Relaxed structures: Si3Ge2Sn

In Si3Ge2Sn, one Si atom in 12 (site 5 of 6) was replaced by P, In or Pb. All runs used one cell of 24 atoms, in which the atoms and the lattice relaxed.

Si3Ge2Sn (Pm), relaxed in GAM (VASP):
{"group": "Pm", "cell": {"a": 7.056, "b": 4.072, "c": 10.013, "beta": 90.02}, "sites": [["Ge", "1a", 0.0035, 0, 0.4744], ["Ge", "1a", 0.6608, 0, 0.9293], ["Ge", "1b", 0.4986, 0.5, 0.2469], ["Ge", "1b", 0.8398, 0.5, 0.8473], ["Si", "1a", 0.0016, 0, 0.2335], ["Si", "1a", 0.3268, 0, 0.8525], ["Si", "1a", 0.6716, 0, 0.1711], ["Si", "1b", 0.162, 0.5, 0.1615], ["Si", "1b", 0.1725, 0.5, 0.9264], ["Si", "1b", 0.4964, 0.5, 0.4895], ["Sn", "1a", 0.3357, 0, 0.5894], ["Sn", "1b", 0.8308, 0.5, 0.5781]]}

Si3Ge2Sn (Pm), relaxed in HSE06 (our DFT code):
{"group": "Pm", "cell": {"a": 6.98, "b": 4.029, "c": 9.914, "beta": 90.0}, "sites": [["Ge", "1a", 0.0025, 0, 0.4787], ["Ge", "1a", 0.6629, 0, 0.9268], ["Ge", "1b", 0.4987, 0.5, 0.2454], ["Ge", "1b", 0.8378, 0.5, 0.8467], ["Si", "1a", 0.0009, 0, 0.2375], ["Si", "1a", 0.3292, 0, 0.85], ["Si", "1a", 0.6694, 0, 0.1694], ["Si", "1b", 0.1637, 0.5, 0.1637], ["Si", "1b", 0.1703, 0.5, 0.9254], ["Si", "1b", 0.4978, 0.5, 0.4878], ["Sn", "1a", 0.3348, 0, 0.5878], ["Sn", "1b", 0.8319, 0.5, 0.5809]]}

Si3Ge2Sn (Pm), relaxed in r2SCAN0+SOC (our DFT code):
{"group": "Pm", "cell": {"a": 6.942, "b": 4.008, "c": 9.864, "beta": 90.0}, "sites": [["Ge", "1a", 0.0022, 0, 0.4794], ["Ge", "1a", 0.6633, 0, 0.9265], ["Ge", "1b", 0.4989, 0.5, 0.2451], ["Ge", "1b", 0.8374, 0.5, 0.8466], ["Si", "1a", 0.0009, 0, 0.2384], ["Si", "1a", 0.3296, 0, 0.8496], ["Si", "1a", 0.6692, 0, 0.1691], ["Si", "1b", 0.1641, 0.5, 0.1641], ["Si", "1b", 0.1699, 0.5, 0.9252], ["Si", "1b", 0.4979, 0.5, 0.4873], ["Sn", "1a", 0.3348, 0, 0.5874], ["Sn", "1b", 0.8319, 0.5, 0.5813]]}

P substituting for Si (site 5 of 6) in Si3Ge2Sn (Pm), 1 in 12, relaxed in r2SCAN (our DFT code):
24
Lattice="-6.9553 -4.0626 -0.0252 6.9553 -4.0626 0.0252 0.0359 4.0626 9.8395" pbc="T T T"
Si -1.18 -6.094 0.724
Ge -4.6 -4.051 0.697
Ge 2.356 -4.074 0.722
P -1.223 -2.031 0.735
Si -2.263 -4.078 1.423
Si 4.692 -4.047 1.448
Ge 1.138 -6.094 1.499
Ge 1.153 -2.031 1.518
Sn -2.303 -4.052 4.021
Sn -2.303 -0.01 4.021
Sn -5.771 -2.031 4.102
Sn 1.156 -2.031 4.17
Si -3.433 -2.031 5.016
Si 3.526 -2.031 5.018
Ge -0.005 -4.085 5.157
Ge -0.005 0.022 5.157
Ge -3.442 -2.031 7.412
Ge 3.502 -2.031 7.44
Si 0.008 -4.066 7.547
Si 0.008 0.004 7.547
Si -4.626 -0.004 8.148
Si -1.107 -2.031 8.222
Si 2.329 0.004 8.174
Si -1.123 2.031 8.261

P substituting for Si (site 5 of 6) in Si3Ge2Sn (Pm), 1 in 12, relaxed in PBEsol (our DFT code):
24
Lattice="-6.9198 -4.0622 -0.0303 6.9198 -4.0622 0.0303 0.0429 4.0622 9.8142" pbc="T T T"
Si -1.178 -6.093 0.724
Ge 2.343 -4.076 0.723
Ge -4.576 -4.048 0.693
P -1.223 -2.031 0.733
Si -2.244 -4.07 1.411
Si 4.676 -4.055 1.441
Ge 1.134 -6.093 1.489
Ge 1.14 -2.031 1.508
Sn -2.285 -4.048 3.998
Sn -2.285 -0.014 3.998
Sn -5.742 -2.031 4.082
Sn 1.146 -2.031 4.157
Si -3.405 -2.031 5.002
Si 3.52 -2.031 4.996
Ge 0.003 -4.087 5.16
Ge 0.003 0.024 5.16
Ge -3.421 -2.031 7.395
Ge 3.488 -2.031 7.419
Si 0.009 -4.067 7.546
Si 0.009 0.004 7.546
Si -4.595 -0.003 8.12
Si -1.095 -2.031 8.202
Si 2.324 0.003 8.15
Si -1.113 2.031 8.241

P substituting for Si (site 5 of 6) in Si3Ge2Sn (Pm), 1 in 12, relaxed in GAM (VASP):
24
Lattice="-7.0433 -4.1018 -0.0252 7.0433 -4.1018 0.0252 0.0358 4.1018 9.9579" pbc="T T T"
Si -1.214 -6.153 0.729
Ge -4.64 -4.088 0.678
Ge 2.403 -4.115 0.703
P -1.248 -2.051 0.732
Si -2.268 -4.106 1.415
Si 4.775 -4.098 1.441
Ge 1.134 -6.153 1.516
Ge 1.145 -2.051 1.537
Sn -2.338 -4.092 4.052
Sn -2.338 -0.01 4.052
Sn -5.831 -2.051 4.182
Sn 1.182 -2.051 4.256
Si -3.467 -2.051 5.056
Si 3.576 -2.051 5.058
Ge -0.017 -4.125 5.26
Ge -0.017 0.023 5.26
Ge -3.484 -2.051 7.482
Ge 3.548 -2.051 7.508
Si 0.004 -4.105 7.677
Si 0.004 0.003 7.677
Si -4.705 -0.003 8.225
Si 2.338 0.003 8.25
Si -1.111 -2.051 8.347
Si -1.126 2.051 8.393

P substituting for Si (site 5 of 6) in Si3Ge2Sn (Pm), 1 in 12, relaxed in HSE06 (our DFT code):
24
Lattice="-6.9618 -4.0568 -0.0215 6.9618 -4.0568 0.0215 0.0306 4.0568 9.8317" pbc="T T T"
Si -1.187 -6.085 0.721
Ge 2.357 -4.074 0.718
Ge -4.605 -4.039 0.696
P -1.209 -2.028 0.748
Si -2.272 -4.067 1.427
Si 4.69 -4.047 1.448
Ge 1.131 -6.085 1.499
Ge 1.164 -2.028 1.519
Sn -2.311 -4.048 4.022
Sn -2.311 -0.008 4.022
Sn -5.778 -2.028 4.103
Sn 1.159 -2.028 4.172
Si -3.443 -2.028 5.008
Si 3.524 -2.028 5.016
Ge -0.012 -4.08 5.149
Ge -0.012 0.023 5.149
Ge -3.449 -2.028 7.404
Ge 3.508 -2.028 7.435
Si 0.007 -4.06 7.542
Si 0.007 0.003 7.542
Si -4.635 -0.003 8.136
Si -1.114 -2.028 8.211
Si 2.327 0.003 8.158
Si -1.122 2.028 8.262

In substituting for Si (site 5 of 6) in Si3Ge2Sn (Pm), 1 in 12, relaxed in r2SCAN (our DFT code):
24
Lattice="-6.991 -4.0713 -0.0011 6.991 -4.0713 0.0011 0.0016 4.0713 10.0278" pbc="T T T"
Ge -4.628 -4.092 0.745
Ge 2.363 -4.051 0.746
In -1.243 -2.036 0.748
Si -1.214 -6.107 0.765
Ge 1.142 -6.107 1.526
Ge 1.221 -2.036 1.538
Si -2.347 -4.182 1.561
Si 4.644 -3.961 1.562
Sn -2.362 -4.105 4.15
Sn 1.215 -2.036 4.127
Sn -2.362 0.034 4.15
Sn -5.82 -2.036 4.181
Ge 0.009 -4.04 5.206
Si -3.471 -2.036 5.155
Si 3.495 -2.036 5.229
Ge 0.009 -0.032 5.206
Si 0 -4.063 7.601
Ge -3.486 -2.036 7.575
Ge 3.492 -2.036 7.597
Si 0 -0.009 7.601
Si -1.122 2.036 8.238
Si -1.141 -2.036 8.395
Si -4.675 -0.005 8.35
Si 2.316 0.005 8.352

In substituting for Si (site 5 of 6) in Si3Ge2Sn (Pm), 1 in 12, relaxed in PBEsol (our DFT code):
24
Lattice="-6.9848 -4.0528 0.0001 6.9848 -4.0528 -0.0001 -0.0002 4.0528 10.0066" pbc="T T T"
Ge -4.621 -4.077 0.747
Ge 2.364 -4.029 0.747
In -1.251 -2.026 0.742
Si -1.208 -6.079 0.764
Ge 1.142 -6.079 1.521
Ge 1.199 -2.026 1.521
Si -2.345 -4.162 1.556
Si 4.64 -3.943 1.556
Sn -2.358 -4.09 4.137
Sn 1.221 -2.026 4.105
Sn -2.358 0.037 4.137
Sn -5.813 -2.026 4.171
Si -3.468 -2.026 5.145
Ge 0.006 -4.016 5.201
Si 3.485 -2.026 5.22
Ge 0.006 -0.037 5.201
Si 0.002 -4.042 7.594
Ge -3.481 -2.026 7.561
Ge 3.489 -2.026 7.586
Si 0.002 -0.011 7.594
Si -1.124 2.026 8.219
Si -4.672 -0.006 8.335
Si 2.313 0.006 8.335
Si -1.141 -2.026 8.381

In substituting for Si (site 5 of 6) in Si3Ge2Sn (Pm), 1 in 12, relaxed in GAM (VASP):
24
Lattice="-7.0842 -4.1211 0.003 7.0842 -4.1211 -0.003 -0.0043 4.1211 10.1498" pbc="T T T"
Ge -4.674 -4.146 0.731
Ge 2.411 -4.096 0.728
In -1.298 -2.061 0.749
Si -1.251 -6.182 0.767
Ge 1.138 -6.182 1.54
Si -2.37 -4.256 1.572
Si 4.714 -3.986 1.569
Ge 1.233 -2.061 1.564
Sn -2.408 -4.156 4.189
Sn 1.243 -2.061 4.214
Sn -2.408 0.035 4.189
Sn -5.886 -2.061 4.264
Si -3.512 -2.061 5.196
Ge -0.006 -4.09 5.309
Si 3.553 -2.061 5.265
Ge -0.006 -0.031 5.309
Ge -3.533 -2.061 7.649
Si -0.005 -4.112 7.734
Ge 3.545 -2.061 7.66
Si -0.005 -0.009 7.734
Si -1.123 2.061 8.343
Si -4.753 -0.004 8.432
Si 2.331 0.004 8.429
Si -1.148 -2.061 8.519

Pb substituting for Si (site 5 of 6) in Si3Ge2Sn (Pm), 1 in 12, relaxed in r2SCAN (our DFT code):
24
Lattice="-7.0589 -4.079 -0.0002 7.0589 -4.079 0.0002 0.0003 4.079 9.9978" pbc="T T T"
Si -1.209 -6.119 0.746
Ge -4.678 -4.088 0.732
Ge 2.381 -4.07 0.732
Pb -1.207 -2.04 0.77
Ge 1.149 -6.119 1.535
Si -2.406 -4.226 1.572
Si 4.653 -3.932 1.572
Ge 1.307 -2.04 1.579
Sn -2.382 -4.111 4.175
Sn -5.872 -2.04 4.193
Sn 1.223 -2.04 4.183
Sn -2.382 0.032 4.175
Si -3.515 -2.04 5.115
Ge -0.002 -4.059 5.167
Si 3.522 -2.039 5.19
Ge -0.002 -0.02 5.167
Ge -3.522 -2.039 7.538
Si 0.005 -4.063 7.566
Ge 3.516 -2.04 7.563
Si 0.005 -0.016 7.566
Si -1.145 2.04 8.161
Si -4.726 -0.009 8.31
Si 2.333 0.009 8.31
Si -1.16 -2.04 8.352

Pb substituting for Si (site 5 of 6) in Si3Ge2Sn (Pm), 1 in 12, relaxed in PBEsol (our DFT code):
24
Lattice="-7.0498 -4.072 0.0005 7.0498 -4.072 -0.0005 -0.0007 4.072 9.9694" pbc="T T T"
Si -1.206 -6.108 0.744
Ge -4.671 -4.08 0.729
Ge 2.378 -4.064 0.728
Pb -1.211 -2.036 0.769
Ge 1.147 -6.108 1.519
Si -2.405 -4.227 1.564
Si 4.645 -3.917 1.563
Ge 1.306 -2.036 1.569
Sn -2.381 -4.108 4.156
Sn -5.864 -2.036 4.172
Sn 1.223 -2.036 4.165
Sn -2.381 0.036 4.156
Si -3.509 -2.036 5.1
Ge -0.003 -4.053 5.162
Si 3.516 -2.036 5.187
Ge -0.003 -0.019 5.162
Ge -3.516 -2.036 7.519
Si 0.006 -4.054 7.558
Ge 3.509 -2.036 7.557
Si 0.006 -0.018 7.558
Si -1.142 2.036 8.135
Si -1.158 -2.036 8.33
Si -4.721 -0.013 8.282
Si 2.329 0.013 8.282

Pb substituting for Si (site 5 of 6) in Si3Ge2Sn (Pm), 1 in 12, relaxed in GAM (VASP):
24
Lattice="-7.1479 -4.1301 -0.0001 7.1479 -4.1301 0.0001 0.0002 4.1301 10.1255" pbc="T T T"
Si -1.243 -6.195 0.749
Ge -4.722 -4.146 0.719
Ge 2.426 -4.114 0.72
Pb -1.244 -2.065 0.771
Ge 1.148 -6.195 1.552
Si -2.428 -4.299 1.577
Si 4.72 -3.961 1.577
Ge 1.316 -2.065 1.605
Sn -2.422 -4.164 4.213
Sn -2.422 0.034 4.213
Sn -5.934 -2.065 4.276
Sn 1.246 -2.065 4.269
Si -3.549 -2.065 5.161
Si 3.575 -2.065 5.232
Ge -0.01 -4.112 5.275
Ge -0.01 -0.018 5.275
Ge -3.564 -2.065 7.617
Ge 3.566 -2.065 7.63
Si 0.004 -4.115 7.702
Si 0.004 -0.015 7.702
Si -1.144 2.065 8.268
Si -4.798 -0.008 8.398
Si 2.35 0.008 8.398
Si -1.16 -2.065 8.482

Pb substituting for Si (site 5 of 6) in Si3Ge2Sn (Pm), 1 in 12, relaxed in HSE06 (our DFT code):
24
Lattice="-7.0547 -4.0755 0.0005 7.0547 -4.0755 -0.0005 -0.0008 4.0755 10.0073" pbc="T T T"
Si -1.209 -6.113 0.747
Ge -4.676 -4.081 0.733
Ge 2.379 -4.07 0.733
Pb -1.207 -2.038 0.773
Ge 1.146 -6.113 1.541
Si -2.403 -4.219 1.575
Si 4.652 -3.932 1.574
Ge 1.302 -2.038 1.583
Sn -2.382 -4.107 4.176
Sn -5.869 -2.038 4.199
Sn 1.223 -2.038 4.188
Sn -2.382 0.032 4.176
Si -3.513 -2.038 5.116
Ge -0.004 -4.055 5.172
Si 3.521 -2.038 5.189
Ge -0.004 -0.02 5.172
Ge -3.519 -2.038 7.542
Si 0.005 -4.059 7.576
Ge 3.514 -2.038 7.567
Si 0.005 -0.016 7.576
Si -1.145 2.038 8.178
Si -4.723 -0.009 8.317
Si 2.331 0.009 8.316
Si -1.159 -2.038 8.36

Pb substituting for Si (site 5 of 6) in Si3Ge2Sn (Pm), 1 in 12, relaxed in r2SCAN0+SOC (our DFT code):
24
Lattice="-7.0128 -4.0508 0.0012 7.0128 -4.0508 -0.0012 -0.0018 4.0508 9.9515" pbc="T T T"
Si -1.198 -6.076 0.745
Ge -4.65 -4.056 0.732
Ge 2.363 -4.045 0.731
Pb -1.199 -2.025 0.767
Ge 1.142 -6.076 1.533
Si -2.388 -4.187 1.567
Si 4.625 -3.915 1.566
Ge 1.291 -2.025 1.572
Sn -2.366 -4.08 4.155
Sn -5.834 -2.025 4.172
Sn 1.213 -2.025 4.161
Sn -2.366 0.03 4.155
Ge -0.003 -4.032 5.139
Si -3.494 -2.025 5.093
Ge -0.003 -0.019 5.139
Si 3.499 -2.025 5.161
Si 0.004 -4.035 7.529
Ge -3.5 -2.025 7.504
Ge 3.492 -2.025 7.526
Si 0.004 -0.015 7.529
Si -1.143 2.025 8.137
Si -1.155 -2.025 8.311
Si -4.694 -0.009 8.274
Si 2.319 0.009 8.273
